KTlTeCl6 (P4/nmm)

This crystal was derived from Tl2TeCl6 (Fm-3m) by making a 1 + 1 superlattice of Tl and K (111) planes, then rearranging the K and Tl atoms into a pattern of space group P4/nmm.

The geometry is from LDA (VASP, 450 eV cutoff) under symmetry constraints. Single-point runs followed with the hybrid HSE06@PBE (GPAW) and r2SCAN (VASP). Values from the machine-learned potential PET-OMat-S follow a separate relaxation.

Computing times, on virtual CPUs of a shared server
Method | k-points | One run
LDA (VASP) | 3×3×2 | not given
r2SCAN (VASP) | 3×3×2 | not given
HSE06@PBE (GPAW) | 2×2×1 | 58 s on 4 CPUs
PET-OMat-S | n/a | under 1 s on 1 CPU
One run is the wall time to compute the 18-atom cell from scratch, at fixed geometry with those k-points, plus any analysis of its bands, orbitals and charges, which differs between methods.

A machine-learned potential finds that this structure, once disturbed, distorts and gains at least 15 meV per atom. The HSE06@PBE k-mesh misses a band edge, which was reached by a step of 0.52 eV along the LDA bands. Spin-orbit coupling is left out of the properties listed below, though the crystal holds Te and Tl.

Tetragonal, P4/nmm (No. 129, origin choice 1), with a = 6.905 Å, c = 9.764 Å
Cl 8j (0.258, 0.242, 0.249), 2c (1/2, 0, 0.493), 2c (1/2, 0, 0.009)
Te 2c (0, 1/2, 0.249)
K 2b (0, 0, 1/2)
Tl 2a (0, 0, 0)

Te has 6 Cl at 2.51 to 2.52 Å.

Property | Method and value
Band gap (eV) | LDA gives 2.13, HSE06@PBE gives 3.01, r2SCAN gives 2.46
Formation energy (eV/atom) | LDA gives −1.189, PET-OMat-S gives −1.227
Volume per atom (Å³) | LDA gives 25.86, PET-OMat-S gives 31.10
Harmonic-mean electron mass (m_e) | LDA gives 0.425

In LDA the gap is indirect; the valence edge is mainly Cl p; the conduction edge is mainly Te p and Cl p.

At 0 K, PET-OMat-S finds it unstable, with imaginary vibration at the zone centre (down to 47i cm⁻¹).